Relaxed structures: Yb2ZnS2Te2O14

In Yb2ZnS2Te2O14, one Yb atom in 4 was replaced by Ca, Y or Hf. All runs used one cell of 42 atoms, in which the atoms and the lattice relaxed.

Yb2ZnS2Te2O14 (P-1), relaxed in PBEsol:
{"group": "P-1", "cell": {"a": 5.429, "b": 7.966, "c": 8.097, "alpha": 113.47, "beta": 108.01, "gamma": 96.17}, "sites": [["O", "2i", 0.0454, 0.7988, 0.7618], ["O", "2i", 0.0622, 0.2257, 0.9236], ["O", "2i", 0.127, 0.3254, 0.6915], ["O", "2i", 0.2008, 0.9719, 0.4262], ["O", "2i", 0.2894, 0.6747, 0.2564], ["O", "2i", 0.3842, 0.5853, 0.6158], ["O", "2i", 0.3987, 0.0566, 0.1464], ["S", "2i", 0.075, 0.7755, 0.2668], ["Te", "2i", 0.376, 0.746, 0.8616], ["Yb", "2i", 0.3408, 0.2732, 0.4811], ["Zn", "1a", 0, 0, 0]]}

Y substituting for Yb in Yb2ZnS2Te2O14 (P-1), 1 in 4, relaxed in PBEsol:
42
Lattice="2.9425 -3.542 6.832 -3.3032 4.4319 6.8682 -4.6111 -7.926 -0.0077" pbc="T T T"
O -1.187 -3.668 2.095
O -2.54 -5.965 2.634
O 0.066 -1.745 2.915
Y -4.148 -7.466 3.249
Yb -2.912 -3.97 3.551
O -2.541 -1.779 3.926
O -4.522 -5.459 4.216
O -1.273 0.137 4.746
S -1.59 -8.755 5.01
S -2.407 -0.788 5.02
O -2.857 -7.978 5.087
O -3.669 -0.002 5.09
O -6.905 -4.261 5.219
O -1.487 -4.268 5.212
O 1.19 -3.477 5.817
Te -5.322 -5.051 5.89
Te 0.101 -5.055 5.883
O -4.261 -3.451 5.866
O -1.326 -9.425 6.31
O -2.161 -1.459 6.324
Zn -2.496 -3.518 6.847
O -2.821 -5.579 7.363
O -3.639 2.377 7.385
Te -5.082 -1.979 7.808
Te 0.337 -1.996 7.787
O -0.745 -3.58 7.851
O -6.199 -3.542 7.921
O -3.498 -2.765 8.487
O 1.916 -2.78 8.47
O -1.289 -7.014 8.596
O -2.099 0.931 8.599
S -2.559 -6.239 8.669
S -3.369 1.701 8.682
O -3.68 -7.175 8.958
O -0.446 -1.577 9.474
O -2.429 -5.242 9.758
Yb -2.055 -3.048 10.139
Yb -0.799 0.42 10.408
O -5.026 -5.311 10.78
O -2.422 -1.046 11.064
O -3.769 -3.388 11.595
Zn -0.364 0.884 13.694
